Relaxed structures: Nb2FePtSn2

In Nb2FePtSn2, one Sn atom in 8 was replaced by P or Tl. All runs used one cell of 24 atoms, in which the atoms and the lattice relaxed.

Nb2FePtSn2 (Fdd2), relaxed in r2SCAN:
{"group": "Fdd2", "cell": {"a": 8.651, "b": 8.652, "c": 12.12}, "sites": [["Fe", "8a", 0, 0, 0.25], ["Nb", "16b", 0.0087, 0.2587, 0.625], ["Pt", "8a", 0, 0, 0.75], ["Sn", "16b", 0.0056, 0.2445, 0.375]]}

Nb2FePtSn2 (Fdd2), relaxed in PBEsol:
{"group": "Fdd2", "cell": {"a": 8.601, "b": 8.602, "c": 12.047}, "sites": [["Fe", "8a", 0, 0, 0.25], ["Nb", "16b", 0.0082, 0.2582, 0.625], ["Pt", "8a", 0, 0, 0.75], ["Sn", "16b", 0.006, 0.244, 0.375]]}

Nb2FePtSn2 (Fdd2), relaxed in r2SCAN+rVV10:
{"group": "Fdd2", "cell": {"a": 8.625, "b": 8.626, "c": 12.084}, "sites": [["Fe", "8a", 0, 0, 0.25], ["Nb", "16b", 0.0086, 0.2586, 0.625], ["Pt", "8a", 0, 0, 0.75], ["Sn", "16b", 0.0056, 0.2445, 0.375]]}

Nb2FePtSn2 (started in Fdd2), relaxed in HISS:
{"group": "I-42d", "cell": {"a": 6.06, "c": 12.008}, "sites": [["Fe", "4b", 0, 0, 0.5], ["Nb", "8d", 0.2295, 0.25, 0.625], ["Pt", "4a", 0, 0, 0], ["Sn", "8d", 0.2407, 0.75, 0.625]]}

Nb2FePtSn2 (Fdd2), relaxed in HSE06:
{"group": "Fdd2", "cell": {"a": 8.603, "b": 8.604, "c": 12.055}, "sites": [["Fe", "8a", 0, 0, 0.25], ["Nb", "16b", 0.0097, 0.2596, 0.625], ["Pt", "8a", 0, 0, 0.75], ["Sn", "16b", 0.005, 0.245, 0.375]]}

P substituting for Sn in Nb2FePtSn2 (Fdd2), 1 in 8, relaxed in r2SCAN:
24
Lattice="-2.9968 3.045 5.9931 3.0754 -3.0434 6.032 6.0777 6.094 0.0405" pbc="T T T"
Sn 1.448 1.512 1.52
Sn 4.629 4.538 1.534
Fe 0.16 3.172 3.101
Pt 2.984 6.011 3.097
Sn -1.487 1.598 4.487
Sn 4.586 1.596 4.547
Nb 1.556 1.712 4.522
P 1.554 4.435 4.531
Nb 4.551 4.474 4.541
Sn 7.629 4.524 4.552
Fe 2.967 3.149 5.929
Pt 0.098 6.023 5.945
Fe 9.115 3.071 6.09
Pt 6.109 6.094 6.063
Nb 1.641 -1.566 7.512
Sn 1.664 1.502 7.519
Sn 4.524 4.535 7.549
Nb 1.663 4.559 7.452
Nb 4.536 1.485 7.604
Nb 4.503 7.612 7.564
Pt 0.081 3.056 9.009
Fe 3.117 6.107 9.04
Nb 1.632 1.437 10.528
Nb 4.62 4.693 10.55

P substituting for Sn in Nb2FePtSn2 (Fdd2), 1 in 8, relaxed in PBEsol:
24
Lattice="-2.9784 3.0283 5.9566 3.0577 -3.0275 5.9963 6.0393 6.059 0.0405" pbc="T T T"
Sn 1.436 1.507 1.509
Sn 4.6 4.514 1.526
Fe 0.153 3.15 3.081
Pt 2.961 5.974 3.085
Sn -1.48 1.592 4.459
Sn 4.56 1.589 4.523
Nb 1.545 1.696 4.494
P 1.545 4.405 4.504
Nb 4.523 4.452 4.516
Sn 7.582 4.493 4.526
Fe 2.953 3.127 5.896
Pt 0.103 5.985 5.903
Pt 6.071 6.06 6.027
Fe 9.061 3.053 6.054
Nb 1.651 4.535 7.41
Nb 1.626 -1.553 7.473
Sn 1.659 1.493 7.474
Sn 4.496 4.507 7.506
Nb 4.478 7.571 7.517
Nb 4.513 1.478 7.551
Pt 0.08 3.04 8.955
Fe 3.095 6.072 8.985
Nb 1.621 1.431 10.463
Nb 4.593 4.663 10.487

P substituting for Sn in Nb2FePtSn2 (Fdd2), 1 in 8, relaxed in r2SCAN+rVV10:
24
Lattice="-2.9884 3.0361 5.976 3.0662 -3.0344 6.0145 6.0593 6.0753 0.0401" pbc="T T T"
Sn 1.444 1.509 1.514
Sn 4.613 4.525 1.53
Fe 0.156 3.16 3.091
Pt 2.974 5.993 3.089
Sn -1.483 1.591 4.474
Sn 4.573 1.59 4.534
Nb 1.55 1.705 4.508
P 1.55 4.424 4.518
Nb 4.538 4.46 4.528
Sn 7.606 4.51 4.54
Fe 2.961 3.136 5.915
Pt 0.098 6.005 5.927
Pt 6.09 6.076 6.046
Fe 9.089 3.061 6.072
Nb 1.658 4.546 7.433
Nb 1.636 -1.559 7.493
Sn 1.658 1.497 7.498
Sn 4.512 4.521 7.528
Nb 4.489 7.59 7.542
Nb 4.522 1.483 7.577
Pt 0.079 3.048 8.983
Fe 3.106 6.088 9.014
Nb 1.625 1.432 10.497
Nb 4.607 4.679 10.52

P substituting for Sn in Nb2FePtSn2 (Fdd2), 1 in 8, relaxed in HSE06:
24
Lattice="-2.9699 3.0291 5.9577 3.0665 -3.0272 6.0056 6.0433 6.0632 0.0498" pbc="T T T"
Sn 1.444 1.5 1.514
Sn 4.598 4.508 1.535
Fe 0.177 3.167 3.093
Pt 2.968 5.975 3.094
Sn -1.472 1.584 4.457
Sn 4.569 1.584 4.534
Nb 1.557 1.723 4.501
P 1.552 4.431 4.513
Nb 4.529 4.444 4.526
Sn 7.594 4.513 4.537
Fe 2.951 3.143 5.897
Pt 0.111 5.986 5.911
Pt 6.079 6.064 6.041
Fe 9.059 3.061 6.073
Nb 1.675 4.532 7.409
Nb 1.648 -1.571 7.46
Sn 1.664 1.487 7.479
Sn 4.515 4.506 7.519
Nb 4.478 7.567 7.537
Nb 4.516 1.467 7.589
Pt 0.1 3.043 8.959
Fe 3.122 6.081 9
Nb 1.642 1.424 10.476
Nb 4.61 4.683 10.505

Tl substituting for Sn in Nb2FePtSn2 (Fdd2), 1 in 8, spin-polarized, relaxed in r2SCAN:
24
Lattice="-3.076 3.0717 6.0732 3.0661 -3.0711 6.0679 6.1405 6.1412 -0.0046" pbc="T T T"
Sn 1.465 1.528 1.511
Sn 4.679 4.613 1.509
Pt 3.066 -0.001 3.036
Fe 6.133 3.076 3.026
Nb 1.524 1.628 4.545
Nb 4.603 4.514 4.534
Sn 7.675 4.527 4.546
Sn -1.541 1.612 4.556
Sn 4.601 1.61 4.551
Tl 1.532 4.525 4.559
Pt -0.007 0.003 6.061
Pt 6.11 0.029 6.096
Fe 3.097 3.044 6.106
Fe -3.068 3.064 6.067
Nb 1.631 -1.529 7.582
Sn 1.593 1.539 7.589
Nb 4.504 1.535 7.606
Nb 1.623 4.619 7.593
Sn 4.528 4.614 7.585
Nb 4.5 7.674 7.583
Fe 3.03 -0.04 9.069
Pt 6.163 3.103 9.078
Nb 1.534 1.44 10.627
Nb 4.595 4.69 10.62

Tl substituting for Sn in Nb2FePtSn2 (Fdd2), 1 in 8, spin-polarized, relaxed in PBEsol:
24
Lattice="-3.0517 3.0485 6.0244 3.0431 -3.0491 6.0204 6.0953 6.0981 -0.0047" pbc="T T T"
Sn 1.451 1.522 1.502
Sn 4.65 4.578 1.5
Pt 3.043 0 3.012
Fe 6.09 3.053 3.003
Sn -1.526 1.604 4.521
Nb 1.519 1.62 4.515
Sn 4.567 1.606 4.51
Tl 1.52 4.485 4.515
Nb 4.563 4.479 4.509
Sn 7.616 4.492 4.512
Pt -0.006 0.002 6.016
Pt 6.066 0.029 6.042
Fe -3.042 3.042 6.02
Fe 3.076 3.019 6.061
Nb 1.622 -1.517 7.525
Sn 1.588 1.526 7.529
Nb 4.463 1.532 7.533
Nb 1.615 4.575 7.524
Sn 4.49 4.581 7.526
Nb 4.469 7.622 7.522
Fe 3.003 -0.041 8.997
Pt 6.117 3.079 9.009
Nb 1.52 1.428 10.542
Nb 4.565 4.659 10.536

Tl substituting for Sn in Nb2FePtSn2 (Fdd2), 1 in 8, spin-polarized, relaxed in r2SCAN+rVV10 (doubtful):
24
Lattice="-3.0627 3.0603 6.0553 3.0544 -3.0611 6.0515 6.1179 6.1222 -0.0045" pbc="T T T"
Sn 1.457 1.521 1.503
Sn 4.663 4.602 1.503
Pt 3.055 0 3.029
Fe 6.111 3.064 3.016
Sn -1.538 1.609 4.545
Nb 1.508 1.62 4.521
Sn 4.58 1.611 4.543
Tl 1.531 4.505 4.549
Nb 4.593 4.506 4.52
Sn 7.65 4.509 4.536
Pt -0.006 0.003 6.043
Pt 6.087 0.03 6.078
Fe 3.082 3.037 6.089
Fe -3.053 3.052 6.051
Nb 1.623 -1.516 7.569
Sn 1.592 1.535 7.562
Nb 4.487 1.521 7.594
Nb 1.617 4.609 7.576
Sn 4.513 4.594 7.561
Nb 4.489 7.644 7.567
Fe 3.015 -0.042 9.042
Pt 6.14 3.091 9.058
Nb 1.542 1.439 10.588
Nb 4.573 4.669 10.585
